Relaxed structures: YRhH6

A uniaxial stress strained YRhH6 along [0001]. Positive strain is tensile. Indices refer to the conventional cell of the ordered crystal (R-3m). The atoms and the rest of the lattice relaxed, so that the only stress is the imposed one.

YRhH6 (R-3m), relaxed in HSE06 (VASP):
{"group": "R-3m", "cell": {"a": 4.41, "c": 11.579}, "sites": [["H", "18h", 0.0196, 0.5098, 0.9121], ["Rh", "3b", 0, 0, 0.5], ["Y", "3a", 0, 0, 0]]}

YRhH6 (R-3m), relaxed in WC (GPAW):
{"group": "R-3m", "cell": {"a": 4.38, "c": 11.39}, "sites": [["H", "18h", 0.0261, 0.513, 0.9128], ["Rh", "3b", 0, 0, 0.5], ["Y", "3a", 0, 0, 0]]}

YRhH6 (R-3m), -1% uniaxial strain along [0001], relaxed in HSE06 (VASP):
{"group": "R-3m", "cell": {"a": 4.42, "c": 11.463}, "sites": [["H", "18h", 0.0201, 0.51, 0.9122], ["Rh", "3b", 0, 0, 0.5], ["Y", "3a", 0, 0, 0]]}

YRhH6 (R-3m), -1% uniaxial strain along [0001], relaxed in PBEsol (ABINIT):
{"group": "R-3m", "cell": {"a": 4.398, "c": 11.238}, "sites": [["H", "18h", 0.0276, 0.5138, 0.9127], ["Rh", "3b", 0, 0, 0.5], ["Y", "3a", 0, 0, 0]]}

YRhH6 (R-3m), -1% uniaxial strain along [0001], relaxed in r2SCAN (VASP):
{"group": "R-3m", "cell": {"a": 4.431, "c": 11.507}, "sites": [["H", "18h", 0.0186, 0.5093, 0.9126], ["Rh", "3b", 0, 0, 0.5], ["Y", "3a", 0, 0, 0]]}

YRhH6 (R-3m), -2% uniaxial strain along [0001], relaxed in HSE06 (VASP):
{"group": "R-3m", "cell": {"a": 4.429, "c": 11.348}, "sites": [["H", "18h", 0.0206, 0.5103, 0.9122], ["Rh", "3b", 0, 0, 0.5], ["Y", "3a", 0, 0, 0]]}

YRhH6 (R-3m), -2% uniaxial strain along [0001], relaxed in PBEsol (ABINIT):
{"group": "R-3m", "cell": {"a": 4.408, "c": 11.125}, "sites": [["H", "18h", 0.0282, 0.5141, 0.9127], ["Rh", "3b", 0, 0, 0.5], ["Y", "3a", 0, 0, 0]]}

YRhH6 (R-3m), -2% uniaxial strain along [0001], relaxed in r2SCAN (VASP):
{"group": "R-3m", "cell": {"a": 4.441, "c": 11.391}, "sites": [["H", "18h", 0.0191, 0.5096, 0.9126], ["Rh", "3b", 0, 0, 0.5], ["Y", "3a", 0, 0, 0]]}

YRhH6 (R-3m), -3% uniaxial strain along [0001], relaxed in HSE06 (VASP):
{"group": "R-3m", "cell": {"a": 4.438, "c": 11.232}, "sites": [["H", "18h", 0.0212, 0.5106, 0.9123], ["Rh", "3b", 0, 0, 0.5], ["Y", "3a", 0, 0, 0]]}

YRhH6 (R-3m), -3% uniaxial strain along [0001], relaxed in PBEsol (ABINIT):
{"group": "R-3m", "cell": {"a": 4.417, "c": 11.011}, "sites": [["H", "18h", 0.0288, 0.5144, 0.9127], ["Rh", "3b", 0, 0, 0.5], ["Y", "3a", 0, 0, 0]]}

YRhH6 (R-3m), -3% uniaxial strain along [0001], relaxed in r2SCAN (VASP):
{"group": "R-3m", "cell": {"a": 4.451, "c": 11.274}, "sites": [["H", "18h", 0.0196, 0.5098, 0.9127], ["Rh", "3b", 0, 0, 0.5], ["Y", "3a", 0, 0, 0]]}

YRhH6 (R-3m), -3% uniaxial strain along [0001], relaxed in WC (GPAW):
{"group": "R-3m", "cell": {"a": 4.41, "c": 11.049}, "sites": [["H", "18h", 0.0277, 0.5139, 0.9129], ["Rh", "3b", 0, 0, 0.5], ["Y", "3a", 0, 0, 0]]}

YRhH6 (R-3m), -3% uniaxial strain along [0001], other dimensions held, relaxed in HSE06 (VASP):
{"group": "R-3m", "cell": {"a": 4.41, "c": 11.232}, "sites": [["H", "18h", 0.0229, 0.5115, 0.9123], ["Rh", "3b", 0, 0, 0.5], ["Y", "3a", 0, 0, 0]]}

YRhH6 (R-3m), -3% uniaxial strain along [0001], other dimensions held, relaxed in PBEsol (ABINIT):
{"group": "R-3m", "cell": {"a": 4.388, "c": 11.011}, "sites": [["H", "18h", 0.0308, 0.5154, 0.9127], ["Rh", "3b", 0, 0, 0.5], ["Y", "3a", 0, 0, 0]]}

YRhH6 (R-3m), -3% uniaxial strain along [0001], other dimensions held, relaxed in r2SCAN (VASP):
{"group": "R-3m", "cell": {"a": 4.422, "c": 11.274}, "sites": [["H", "18h", 0.0214, 0.5107, 0.9127], ["Rh", "3b", 0, 0, 0.5], ["Y", "3a", 0, 0, 0]]}
